Relaxed structures: Pb4Sn3Se2Te5

In Pb4Sn3Se2Te5, every Pb atom was replaced by Ge or Cd. Each began in the structure of Pb4Sn3Se2Te5, and the atoms and the lattice relaxed within its symmetry.

Pb4Sn3Se2Te5 (R3m), relaxed in PBEsol (VASP):
{"group": "R3m", "cell": {"a": 4.439, "c": 76.108}, "sites": [["Pb", "3a", 0, 0, 0.2148], ["Pb", "3a", 0, 0, 0.4975], ["Pb", "3a", 0, 0, 0.6428], ["Pb", "3a", 0, 0, 0.9256], ["Se", "3a", 0, 0, 0.1416], ["Se", "3a", 0, 0, 0.5701], ["Sn", "3a", 0, 0, 0.0733], ["Sn", "3a", 0, 0, 0.3587], ["Sn", "3a", 0, 0, 0.788], ["Te", "3a", 0, 0, 0.0014], ["Te", "3a", 0, 0, 0.2842], ["Te", "3a", 0, 0, 0.4303], ["Te", "3a", 0, 0, 0.7158], ["Te", "3a", 0, 0, 0.8559]]}

Cd4Sn3Se2Te5 (R3m), held on the lattice of Pb4Sn3Se2Te5, relaxed in PBEsol (VASP):
{"group": "R3m", "cell": {"a": 4.439, "c": 76.113}, "sites": [["Cd", "3a", 0, 0, 0.2161], ["Cd", "3a", 0, 0, 0.503], ["Cd", "3a", 0, 0, 0.6375], ["Cd", "3a", 0, 0, 0.9241], ["Se", "3a", 0, 0, 0.1474], ["Se", "3a", 0, 0, 0.5703], ["Sn", "3a", 0, 0, 0.0732], ["Sn", "3a", 0, 0, 0.3542], ["Sn", "3a", 0, 0, 0.7921], ["Te", "3a", 0, 0, 0.2824], ["Te", "3a", 0, 0, 0.4321], ["Te", "3a", 0, 0, 0.7136], ["Te", "3a", 0, 0, 0.8582], ["Te", "3a", 0, 0, 0.9958]]}
